Relaxed structures: Mg2Zn5S7

In Mg2Zn5S7, one Mg atom in 6 (site 2 of 2) was replaced by Li, Ag or Cd. All runs used one cell of 42 atoms, in which the atoms and the lattice relaxed.

Li substituting for Mg (site 2 of 2) in Mg2Zn5S7 (R3m), 1 in 6, relaxed in r2SCAN:
42
Lattice="-5.7586 -3.3247 0.0001 -5.7587 3.3248 0.0001 1.9198 -1.1084 -22.2513" pbc="T T T"
S -9.595 -1.107 -20.068
S -5.758 -1.111 -20.068
S -1.921 -1.107 -20.068
Mg -7.674 0.002 -19.114
Mg -3.842 0.002 -19.114
Mg 0.001 -0.005 -19.114
S -7.642 0.02 -16.706
S -3.873 0.02 -16.706
S 0.001 -0.041 -16.706
Mg -3.838 -2.217 -15.822
Li -5.758 1.108 -15.765
Mg -1.919 1.108 -15.822
S -3.839 -2.216 -13.33
S -5.759 1.109 -13.339
S -1.92 1.109 -13.33
Zn -7.654 0.014 -12.586
Zn -3.864 0.014 -12.586
Zn 0 -0.028 -12.586
S -5.759 -3.322 -10.22
S -7.681 -0.001 -10.22
S -3.837 -0.001 -10.22
Zn -3.839 -2.216 -9.465
Zn -5.759 1.108 -9.471
Zn -1.92 1.108 -9.465
S -3.839 -2.216 -7.117
S -5.759 1.108 -7.12
S -1.92 1.108 -7.117
Zn -7.677 0.001 -6.356
Zn -3.84 0.001 -6.357
Zn 0 -0.001 -6.357
S -7.678 0 -4.023
S -3.839 0 -4.023
S 0 0 -4.023
Zn -5.759 -1.108 -3.242
Zn -1.92 -1.108 -3.241
Zn -3.839 2.217 -3.242
S -5.758 -1.108 -0.918
S -1.919 -1.108 -0.917
S -3.839 2.216 -0.918
Zn -7.678 -0.001 -0.117
Zn -3.839 0 -0.117
Zn 0.001 0 -0.117

Li substituting for Mg (site 2 of 2) in Mg2Zn5S7 (R3m), 1 in 6, relaxed in PBEsol:
42
Lattice="-5.7213 -3.3033 -0.0001 -5.7211 3.3031 -0.0003 1.9061 -1.1005 -22.1704" pbc="T T T"
S -9.534 -1.099 -20.019
S -5.723 -1.104 -20.019
S -1.911 -1.099 -20.019
Mg -7.626 0.003 -19.044
Mg -3.819 0.003 -19.044
Mg -0.001 -0.003 -19.044
S 0 -0.06 -16.641
S -7.576 0.03 -16.641
S -3.867 0.03 -16.641
Mg -3.815 -2.202 -15.754
Mg -1.908 1.101 -15.754
Li -5.722 1.101 -15.676
S -3.815 -2.202 -13.265
S -5.722 1.101 -13.279
S -1.908 1.101 -13.265
Zn -7.605 0.014 -12.525
Zn -3.838 0.014 -12.525
Zn 0 -0.027 -12.525
S -5.722 -3.3 -10.175
S -7.631 -0.001 -10.175
S -3.812 -0.001 -10.175
Zn -3.815 -2.202 -9.422
Zn -5.722 1.101 -9.429
Zn -1.907 1.101 -9.422
S -3.815 -2.202 -7.09
S -5.722 1.101 -7.094
S -1.907 1.101 -7.09
Zn -7.628 0.001 -6.334
Zn -3.815 0.001 -6.334
Zn 0 -0.001 -6.334
S -7.628 0 -4.015
S -3.814 0 -4.014
S 0 0 -4.014
Zn -5.721 -1.101 -3.24
Zn -1.907 -1.101 -3.239
Zn -3.814 2.202 -3.24
S -5.721 -1.101 -0.928
S -1.907 -1.101 -0.926
S -3.814 2.202 -0.928
Zn -5.721 -3.303 -0.134
Zn -7.628 -0.001 -0.135
Zn -3.815 0 -0.134

Ag substituting for Mg (site 2 of 2) in Mg2Zn5S7 (R3m), 1 in 6, relaxed in r2SCAN:
42
Lattice="-5.7719 -3.3321 0 -5.7721 3.3325 0 1.9239 -1.1108 -22.3238" pbc="T T T"
S -5.772 -1.107 -20.16
S -1.921 -1.113 -20.16
S -3.852 2.22 -20.16
Mg -5.772 -3.328 -19.252
Mg -7.699 -0.002 -19.252
Mg -3.845 -0.002 -19.251
S -5.772 -3.282 -16.814
S -7.74 -0.025 -16.814
S -3.804 -0.025 -16.813
Mg -3.848 -2.222 -15.807
Ag -5.772 1.111 -15.824
Mg -1.924 1.111 -15.807
S -3.848 -2.221 -13.351
S -1.924 1.111 -13.351
S -5.772 1.111 -13.313
Zn -7.686 0.007 -12.573
Zn -3.859 0.006 -12.573
Zn -0.001 -0.012 -12.573
S -5.772 -3.327 -10.225
S -7.701 -0.002 -10.225
S -3.844 -0.002 -10.225
Zn -3.848 -2.221 -9.464
Zn -5.772 1.111 -9.476
Zn -1.924 1.111 -9.464
S -3.848 -2.221 -7.122
S -5.772 1.111 -7.13
S -1.924 1.111 -7.122
Zn -7.695 0.001 -6.367
Zn -3.85 0.001 -6.367
Zn 0 -0.002 -6.367
S -7.696 0 -4.033
S -3.849 0 -4.033
S 0 0 -4.033
Zn -5.772 -1.111 -3.264
Zn -1.924 -1.111 -3.266
Zn -3.848 2.222 -3.264
S -5.772 -1.111 -0.931
S -1.924 -1.111 -0.933
S -3.848 2.222 -0.931
Zn -7.696 0.001 -0.161
Zn -3.847 0 -0.161
Zn -0.001 -0.001 -0.161

Ag substituting for Mg (site 2 of 2) in Mg2Zn5S7 (R3m), 1 in 6, relaxed in PBEsol:
42
Lattice="-5.7331 -3.3098 0 -5.7333 3.3101 0 1.9112 -1.1034 -22.2382" pbc="T T T"
S -5.733 -1.1 -20.105
S -1.907 -1.105 -20.105
S -3.825 2.204 -20.105
Mg -5.733 -3.306 -19.174
Mg -7.647 -0.002 -19.174
Mg -3.818 -0.002 -19.174
S -5.733 -3.279 -16.74
S -7.671 -0.015 -16.74
S -3.795 -0.015 -16.74
Ag -5.733 1.103 -15.75
Mg -3.822 -2.207 -15.725
Mg -1.911 1.103 -15.725
S -3.823 -2.206 -13.275
S -5.734 1.104 -13.274
S -1.912 1.104 -13.275
Zn -7.63 0.009 -12.513
Zn -3.838 0.009 -12.513
Zn -0.001 -0.017 -12.513
S -5.733 -3.307 -10.181
S -7.647 -0.001 -10.181
S -3.82 -0.001 -10.181
Zn -3.822 -2.206 -9.425
Zn -5.733 1.104 -9.431
Zn -1.911 1.103 -9.425
S -3.822 -2.206 -7.097
S -5.733 1.104 -7.101
S -1.911 1.103 -7.097
Zn -7.644 0.001 -6.344
Zn -3.823 0.001 -6.344
Zn 0 -0.001 -6.344
S -7.644 0 -4.025
S -3.822 0 -4.025
S 0 0 -4.025
Zn -5.733 -1.103 -3.26
Zn -1.911 -1.103 -3.261
Zn -3.822 2.207 -3.26
S -5.733 -1.103 -0.94
S -1.911 -1.103 -0.942
S -3.822 2.207 -0.94
Zn -7.644 0.001 -0.174
Zn -3.821 -0.001 -0.174
Zn 0 -0.001 -0.174

Cd substituting for Mg (site 2 of 2) in Mg2Zn5S7 (R3m), 1 in 6, relaxed in r2SCAN:
42
Lattice="-5.7946 -3.3455 0 -5.7946 3.3455 0.0001 1.9318 -1.1153 -22.251" pbc="T T T"
S -5.794 -1.109 -20.081
S -1.926 -1.119 -20.081
S -3.868 2.227 -20.081
Mg -5.794 -3.339 -19.193
Mg -7.732 -0.004 -19.193
Mg -3.856 -0.004 -19.193
S -5.794 -3.27 -16.748
S -7.791 -0.038 -16.748
S -3.797 -0.038 -16.748
Mg -3.863 -2.231 -15.785
Cd -5.794 1.115 -15.781
Mg -1.931 1.115 -15.785
S -3.863 -2.23 -13.325
S -5.795 1.115 -13.253
S -1.932 1.115 -13.325
Zn -5.795 -3.332 -12.532
Zn -7.738 -0.007 -12.532
Zn -3.852 -0.007 -12.532
S -5.795 -3.341 -10.196
S -7.73 -0.002 -10.196
S -3.859 -0.002 -10.196
Zn -3.863 -2.23 -9.434
Zn -5.795 1.115 -9.445
Zn -1.932 1.115 -9.434
S -3.863 -2.23 -7.098
S -5.795 1.115 -7.105
S -1.932 1.115 -7.098
Zn -7.725 0 -6.347
Zn -3.865 0.001 -6.347
Zn 0 -0.001 -6.347
S -7.726 0 -4.014
S -3.864 0 -4.014
S 0.001 0 -4.014
Zn -5.794 -1.116 -3.255
Zn -1.932 -1.115 -3.258
Zn -3.863 2.23 -3.255
S -5.794 -1.115 -0.917
S -1.931 -1.115 -0.921
S -3.863 2.23 -0.917
Zn -7.726 0.002 -0.162
Zn -3.861 -0.001 -0.162
Zn -0.001 -0.001 -0.162

Cd substituting for Mg (site 2 of 2) in Mg2Zn5S7 (R3m), 1 in 6, relaxed in PBEsol:
42
Lattice="-5.7591 -3.3251 0.0001 -5.759 3.325 0.0002 1.9203 -1.1087 -22.1604" pbc="T T T"
S -5.758 -1.104 -20.022
S -1.914 -1.112 -20.022
S -3.843 2.213 -20.022
Mg -5.758 -3.32 -19.116
Mg -7.683 -0.004 -19.116
Mg -3.833 -0.004 -19.116
S -5.758 -3.258 -16.675
S -7.736 -0.034 -16.675
S -3.781 -0.034 -16.675
Mg -3.839 -2.217 -15.698
Cd -5.758 1.108 -15.707
Mg -1.919 1.108 -15.698
S -3.84 -2.217 -13.244
S -5.759 1.108 -13.197
S -1.92 1.109 -13.244
Zn -5.759 -3.316 -12.467
Zn -7.687 -0.005 -12.467
Zn -3.832 -0.004 -12.467
S -5.759 -3.322 -10.145
S -7.681 -0.001 -10.145
S -3.837 -0.001 -10.145
Zn -3.84 -2.217 -9.391
Zn -5.759 1.108 -9.398
Zn -1.92 1.108 -9.391
S -3.839 -2.217 -7.068
S -5.759 1.108 -7.073
S -1.92 1.108 -7.068
Zn -7.678 0 -6.322
Zn -3.841 0.001 -6.322
Zn 0 -0.001 -6.322
S -7.678 0 -4.003
S -3.84 0 -4.003
S 0.001 0 -4.004
Zn -5.759 -1.109 -3.25
Zn -1.92 -1.108 -3.253
Zn -3.839 2.217 -3.25
S -5.758 -1.109 -0.926
S -1.919 -1.109 -0.93
S -3.839 2.216 -0.926
Zn -7.678 0.001 -0.178
Zn -3.838 -0.001 -0.178
Zn -0.001 -0.001 -0.178
